VNbTe5 (Amm2)

VNbTe5 was modelled from TaNbS5 (Pm; itself made from Ta2O5 by substitution) by replacing S by Te, then replacing Ta by V.

Method
The geometry is from PBE (VASP, 500 eV cutoff) under symmetry constraints. Values from the machine-learned potential PET-OMat-S follow a separate relaxation.

Computing times, on virtual CPUs of a shared server
Method | k-points | One run
PBE (VASP) | 7×6×4 | 3.9 min on 8 CPUs
PET-OMat-S | n/a | under 1 s on 1 CPU
One run is the wall time to compute the 7-atom cell from scratch, at fixed geometry with those k-points, plus any analysis of its bands, orbitals and charges, which differs between methods.

The density of states is a broadened average over interpolated bands, and can be 20% or more from the value at the Fermi level itself. The spins were started parallel, and another order may lie lower.

Structure
data_VNbTe5
_symmetry_space_group_name_H-M 'Amm2'
_symmetry_Int_Tables_number 38
_cell_length_a 5.436
_cell_length_b 5.365
_cell_length_c 16.855
_cell_angle_alpha 90
_cell_angle_beta 90
_cell_angle_gamma 90
loop_
_atom_site_label
_atom_site_fract_x
_atom_site_fract_y
_atom_site_fract_z
Te1 0.5 0 0.2063
Te2 0.5 0 0.8004
Te3 0 0 0.6746
Te4 0 0 0.3286
Te5 0 0 0.9985
Nb1 0 0 0.1504
V1 0 0 0.8413

Stability
At 0 K, PET-OMat-S finds no imaginary vibration in a supercell of 56 atoms.

Properties
Property | PBE | PET-OMat-S
Formation energy (eV/atom) | −0.064 | −0.055
Spin moment per atom (μB) | 0.29 | n/a
Volume per atom (Å³) | 35.11 | 35.00
Bulk modulus (GPa) | n/a | 38
Density of states at E_F (states/eV per atom) | 0.52 | n/a

It has no band gap in PBE, and the states at the Fermi level are mainly V d and Te p.